Crystal record: TaMo3Ni2Co2 (Fmm2)

This crystal was built from Mo2RhCo (Pmmm) by replacing 25% of the Mo by Ta in an ordered pattern, then replacing Rh by Ni.

The geometry is from r2SCAN (our DFT code, 500 eV cutoff) under symmetry constraints. Values from the hybrid HSE06 (our DFT code), PBEsol (our DFT code) and the machine-learned potential PET-OMat-S follow a separate relaxation.

Computing times, on virtual CPUs of a shared AMD EPYC server
Method | k-points | One run
r2SCAN (our DFT code) | 8×8×8 | 1.7 min on 1 CPU
r2SCAN (VASP) | 8×8×8 | not given
PBEsol (our DFT code) | 8×8×8 | 73 s on 1 CPU
r2SCAN+rVV10 (our DFT code) | 8×8×8 | 84 s on 1 CPU
HSE06 (our DFT code) | 7×7×7 | 94 s on 6 CPUs
HSE12s (our DFT code) | 7×7×7 | 2.1 min on 6 CPUs
PET-OMat-S | n/a | under 1 s on 1 CPU
One run is the wall time to compute the 8-atom cell from scratch, at fixed geometry with those k-points, plus any analysis of its bands, orbitals and charges, which differs between methods.

The properties listed below are for a state with no moment on Co or Ni. HSE06 tends to make a metal's bands too wide and its moments too large, so a GGA is often nearer to measurement. The density of states is a broadened average over interpolated bands, and can be 20% or more from the value at the Fermi level itself. A review of the runs doubts the density of states from HSE06 (our DFT code) and HSE12s (our DFT code), as the k-mesh, or the interpolation on it, may be too coarse.

The crystal is orthorhombic (Fmm2). Its primitive cell in extended XYZ format, in Å:
8
Lattice="-2.6436 3.736 0 -2.6436 -3.736 0 2.6436 0 5.2869" pbc="T T T"
Co -1.322 1.868 5.255
Co -1.322 -1.868 5.255
Ta 0 0 1.314
Mo -2.644 0 1.306
Mo 0 0 4.043
Mo -2.644 0 3.941
Ni -1.322 -1.868 2.66
Ni -1.322 1.868 2.66

Property | r2SCAN | HSE06 | PBEsol | PET-OMat-S
Formation energy (eV/atom) | 0.041 | 0.225 | −0.067 | −0.038
Volume per atom (Å³) | 13.05 | 12.91 | 12.88 | 13.30
Bulk modulus (GPa) | n/a | n/a | n/a | 227
Density of states at E_F (states/eV per atom) | 0.72 | 0.52 | 0.76 | n/a

It has no band gap in r2SCAN, and the states at the Fermi level are mainly Mo d, Co d and Ni d. It has none in HSE06 or HSE12s either.

At 0 K, PET-OMat-S finds no imaginary vibration in a supercell of 64 atoms. In r2SCAN it is unstable against its elements.